Relaxed structures: Sr2TiN2Br2

Hydrostatic pressure was applied to Sr2TiN2Br2. The atoms and the lattice relaxed at each pressure.

Sr2TiN2Br2 (I4/mmm), unstable to distortion according to a learned potential, relaxed in PBE+rVV10L (VASP):
{"group": "I4/mmm", "cell": {"a": 4.141, "c": 16.445}, "sites": [["Br", "4e", 0, 0, 0.1738], ["N", "4c", 0, 0.5, 0], ["Sr", "4e", 0, 0, 0.401], ["Ti", "2a", 0, 0, 0]]}

Sr2TiN2Br2 (I4/mmm), unstable to distortion according to a learned potential, relaxed in PBE (SIESTA):
{"group": "I4/mmm", "cell": {"a": 4.15, "c": 17.326}, "sites": [["Br", "4e", 0, 0, 0.1674], ["N", "4c", 0, 0.5, 0], ["Sr", "4e", 0, 0, 0.4057], ["Ti", "2a", 0, 0, 0]]}

Sr2TiN2Br2 (I4/mmm), at 5 GPa, relaxed in PBEsol (ABINIT):
{"group": "I4/mmm", "cell": {"a": 4.055, "c": 15.172}, "sites": [["Br", "4e", 0, 0, 0.18], ["N", "4c", 0, 0.5, 0], ["Sr", "4e", 0, 0, 0.3956], ["Ti", "2a", 0, 0, 0]]}

Sr2TiN2Br2 (I4/mmm), at 5 GPa, relaxed in PBE+rVV10L (VASP):
{"group": "I4/mmm", "cell": {"a": 4.093, "c": 15.381}, "sites": [["Br", "4e", 0, 0, 0.1803], ["N", "4c", 0, 0.5, 0], ["Sr", "4e", 0, 0, 0.3955], ["Ti", "2a", 0, 0, 0]]}

Sr2TiN2Br2 (I4/mmm), at 5 GPa, relaxed in PBE (SIESTA):
{"group": "I4/mmm", "cell": {"a": 4.107, "c": 15.595}, "sites": [["Br", "4e", 0, 0, 0.1795], ["N", "4c", 0, 0.5, 0], ["Sr", "4e", 0, 0, 0.3964], ["Ti", "2a", 0, 0, 0]]}

Sr2TiN2Br2 (I4/mmm), at 10 GPa, relaxed in PBEsol (ABINIT):
{"group": "I4/mmm", "cell": {"a": 4.013, "c": 14.734}, "sites": [["Br", "4e", 0, 0, 0.182], ["N", "4c", 0, 0.5, 0], ["Sr", "4e", 0, 0, 0.3936], ["Ti", "2a", 0, 0, 0]]}

Sr2TiN2Br2 (I4/mmm), at 10 GPa, relaxed in PBE+rVV10L (VASP):
{"group": "I4/mmm", "cell": {"a": 4.048, "c": 14.922}, "sites": [["Br", "4e", 0, 0, 0.1822], ["N", "4c", 0, 0.5, 0], ["Sr", "4e", 0, 0, 0.3935], ["Ti", "2a", 0, 0, 0]]}

Sr2TiN2Br2 (I4/mmm), at 10 GPa, relaxed in PBE (SIESTA):
{"group": "I4/mmm", "cell": {"a": 4.061, "c": 15.083}, "sites": [["Br", "4e", 0, 0, 0.1817], ["N", "4c", 0, 0.5, 0], ["Sr", "4e", 0, 0, 0.3941], ["Ti", "2a", 0, 0, 0]]}

Sr2TiN2Br2 (I4/mmm), at 15 GPa, relaxed in PBEsol (ABINIT):
{"group": "I4/mmm", "cell": {"a": 3.975, "c": 14.434}, "sites": [["Br", "4e", 0, 0, 0.183], ["N", "4c", 0, 0.5, 0], ["Sr", "4e", 0, 0, 0.3924], ["Ti", "2a", 0, 0, 0]]}

Sr2TiN2Br2 (I4/mmm), at 15 GPa, relaxed in PBE+rVV10L (VASP):
{"group": "I4/mmm", "cell": {"a": 4.008, "c": 14.608}, "sites": [["Br", "4e", 0, 0, 0.1831], ["N", "4c", 0, 0.5, 0], ["Sr", "4e", 0, 0, 0.3923], ["Ti", "2a", 0, 0, 0]]}

Sr2TiN2Br2 (I4/mmm), at 15 GPa, relaxed in PBE (SIESTA):
{"group": "I4/mmm", "cell": {"a": 4.021, "c": 14.746}, "sites": [["Br", "4e", 0, 0, 0.1828], ["N", "4c", 0, 0.5, 0], ["Sr", "4e", 0, 0, 0.3928], ["Ti", "2a", 0, 0, 0]]}

Sr2TiN2Br2 (I4/mmm), at 20 GPa, relaxed in PBEsol (ABINIT):
{"group": "I4/mmm", "cell": {"a": 3.941, "c": 14.202}, "sites": [["Br", "4e", 0, 0, 0.1836], ["N", "4c", 0, 0.5, 0], ["Sr", "4e", 0, 0, 0.3916], ["Ti", "2a", 0, 0, 0]]}

Sr2TiN2Br2 (I4/mmm), at 20 GPa, relaxed in PBE+rVV10L (VASP):
{"group": "I4/mmm", "cell": {"a": 3.973, "c": 14.366}, "sites": [["Br", "4e", 0, 0, 0.1837], ["N", "4c", 0, 0.5, 0], ["Sr", "4e", 0, 0, 0.3914], ["Ti", "2a", 0, 0, 0]]}

Sr2TiN2Br2 (I4/mmm), at 20 GPa, relaxed in PBE (SIESTA):
{"group": "I4/mmm", "cell": {"a": 3.985, "c": 14.48}, "sites": [["Br", "4e", 0, 0, 0.1835], ["N", "4c", 0, 0.5, 0], ["Sr", "4e", 0, 0, 0.3918], ["Ti", "2a", 0, 0, 0]]}
